Relaxed structures: Zr3Ag

In strained Zr3Ag, one Ag atom in 8 was replaced by Zn, Pd or Cd. All runs used one cell of 32 atoms, in which the atoms and the lattice normal to the strained plane relaxed.

Zr3Ag (P4/mmm), under -1% of biaxial strain in the (001) plane, relaxed in PBEsol (VASP):
{"group": "P4/mmm", "cell": {"a": 4.301, "c": 4.401}, "sites": [["Ag", "1a", 0, 0, 0], ["Zr", "1c", 0.5, 0.5, 0], ["Zr", "2e", 0, 0.5, 0.5]]}

Zn substituting for Ag in Zr3Ag (P4/mmm), under -1% of biaxial strain in the (001) plane, 1 in 8, relaxed in PBEsol (VASP):
{"group": "I4/mmm", "cell": {"a": 12.164, "c": 8.77}, "sites": [["Ag", "2b", 0, 0, 0.5], ["Ag", "4c", 0, 0.5, 0], ["Ag", "8h", 0.2494, 0.2494, 0.5], ["Zn", "2a", 0, 0, 0], ["Zr", "8i", 0, 0.2477, 0], ["Zr", "8j", 0, 0.2495, 0.5], ["Zr", "16k", 0.1249, 0.3751, 0.25], ["Zr", "16m", 0.1237, 0.1237, 0.2467]]}

Pd substituting for Ag in Zr3Ag (P4/mmm), under -1% of biaxial strain in the (001) plane, 1 in 8, relaxed in PBEsol (VASP):
{"group": "I4/mmm", "cell": {"a": 12.164, "c": 8.782}, "sites": [["Ag", "2b", 0, 0, 0.5], ["Ag", "4c", 0, 0.5, 0], ["Ag", "8h", 0.2493, 0.2493, 0.5], ["Pd", "2a", 0, 0, 0], ["Zr", "8i", 0, 0.2472, 0], ["Zr", "8j", 0, 0.2495, 0.5], ["Zr", "16k", 0.125, 0.375, 0.25], ["Zr", "16m", 0.1248, 0.1248, 0.249]]}

Cd substituting for Ag in Zr3Ag (P4/mmm), under -1% of biaxial strain in the (001) plane, 1 in 8, relaxed in PBEsol (VASP):
{"group": "I4/mmm", "cell": {"a": 12.164, "c": 8.831}, "sites": [["Ag", "2b", 0, 0, 0.5], ["Ag", "4c", 0, 0.5, 0], ["Ag", "8h", 0.2493, 0.2493, 0], ["Cd", "2a", 0, 0, 0], ["Zr", "8i", 0, 0.2515, 0], ["Zr", "8j", 0, 0.251, 0.5], ["Zr", "16k", 0.1248, 0.3752, 0.25], ["Zr", "16m", 0.1254, 0.1254, 0.2514]]}
